Relaxed structures: TiPd5Sb

One point defect at a time was put into TiPd5Sb: Ti vacancy; Pd vacancy (10-fold site); Pd-on-Sb antisite. The perfect cell has 28 atoms. Its lattice was held, and the atoms relaxed.

A neutral Ti vacancy in TiPd5Sb (P4/mmm), 28-atom cell, relaxed in r2SCAN:
{"group": "I4/mmm", "cell": {"a": 7.916, "c": 14.943}, "sites": [["Pd", "8h", 0.2475, 0.2475, 0.5], ["Pd", "16n", 0, 0.2493, 0.1265], ["Pd", "16n", 0, 0.2508, 0.3719], ["Sb", "8f", 0.25, 0.25, 0.25], ["Ti", "2b", 0, 0, 0.5], ["Ti", "4c", 0, 0.5, 0]]}

A neutral Ti vacancy in TiPd5Sb (P4/mmm), 28-atom cell, relaxed in PBEsol:
{"group": "I4/mmm", "cell": {"a": 7.847, "c": 14.886}, "sites": [["Pd", "8h", 0.248, 0.248, 0.5], ["Pd", "16n", 0, 0.2489, 0.1264], ["Pd", "16n", 0, 0.2508, 0.3721], ["Sb", "8f", 0.25, 0.25, 0.25], ["Ti", "2b", 0, 0, 0.5], ["Ti", "4c", 0, 0.5, 0]]}

A neutral Pd vacancy (10-fold site) in TiPd5Sb (P4/mmm), 28-atom cell, relaxed in r2SCAN:
27
Lattice="0 7.9161 0 -7.9161 0 0 3.9581 -3.9581 7.4713" pbc="T T T"
Ti -3.958 -0.001 0.016
Pd -6.036 1.979 0.031
Pd -1.88 1.979 0.031
Ti -3.958 3.959 0.016
Pd -5.937 5.937 0.008
Pd -1.98 5.937 0.008
Pd -5.977 0.028 1.898
Pd -1.939 0.028 1.898
Pd -3.958 1.979 1.854
Pd -5.977 3.93 1.898
Pd -1.939 3.93 1.898
Pd -3.958 5.937 1.915
Pd 0 5.937 1.881
Sb -1.93 1.979 3.72
Sb 1.93 1.979 3.72
Sb -1.952 5.937 3.726
Sb 1.952 5.937 3.726
Pd -3.958 -1.979 5.529
Pd -3.958 1.979 5.54
Pd 0 -1.979 5.622
Pd -1.981 -0.005 5.585
Pd 1.981 -0.005 5.585
Pd 0 1.979 5.588
Pd -1.981 3.963 5.585
Pd 1.981 3.963 5.585
Ti -3.958 0.013 7.447
Ti -3.958 3.945 7.447

A neutral Pd vacancy (10-fold site) in TiPd5Sb (P4/mmm), 28-atom cell, relaxed in PBEsol:
27
Lattice="0 7.8471 0 -7.8471 0 0 3.9235 -3.9235 7.443" pbc="T T T"
Ti -3.924 0.003 0.017
Pd -5.967 1.962 0.028
Pd -1.88 1.962 0.028
Ti -3.924 3.921 0.017
Pd -5.885 5.885 0.007
Pd -1.962 5.885 0.007
Pd -5.922 0.026 1.891
Pd -1.925 0.026 1.891
Pd -3.924 1.962 1.864
Pd -5.922 3.898 1.891
Pd -1.925 3.898 1.891
Pd -3.924 5.885 1.906
Pd 0 5.885 1.875
Sb -1.902 1.962 3.702
Sb 1.902 1.962 3.702
Sb -1.936 5.885 3.712
Sb 1.936 5.885 3.712
Pd -3.924 -1.962 5.516
Pd -3.924 1.962 5.519
Pd 0 -1.962 5.592
Pd -1.964 -0.004 5.561
Pd 1.964 -0.004 5.561
Pd 0 1.962 5.57
Pd -1.964 3.928 5.561
Pd 1.964 3.928 5.561
Ti -3.924 0.012 7.421
Ti -3.924 3.912 7.421

A neutral Pd-on-Sb antisite in TiPd5Sb (P4/mmm), 28-atom cell, relaxed in r2SCAN:
{"group": "I4/mmm", "cell": {"a": 7.916, "c": 14.943}, "sites": [["Pd", "2b", 0, 0, 0.5], ["Pd", "4d", 0, 0.5, 0.25], ["Pd", "4e", 0, 0, 0.2486], ["Pd", "16n", 0, 0.248, 0.3756], ["Pd", "16n", 0, 0.2507, 0.1214], ["Sb", "2a", 0, 0, 0], ["Sb", "4c", 0, 0.5, 0], ["Ti", "8f", 0.25, 0.25, 0.25]]}

A neutral Pd-on-Sb antisite in TiPd5Sb (P4/mmm), 28-atom cell, relaxed in PBEsol:
{"group": "I4/mmm", "cell": {"a": 7.847, "c": 14.886}, "sites": [["Pd", "2b", 0, 0, 0.5], ["Pd", "4d", 0, 0.5, 0.25], ["Pd", "4e", 0, 0, 0.2487], ["Pd", "16n", 0, 0.2479, 0.376], ["Pd", "16n", 0, 0.2507, 0.1216], ["Sb", "2a", 0, 0, 0], ["Sb", "4c", 0, 0.5, 0], ["Ti", "8f", 0.25, 0.25, 0.25]]}
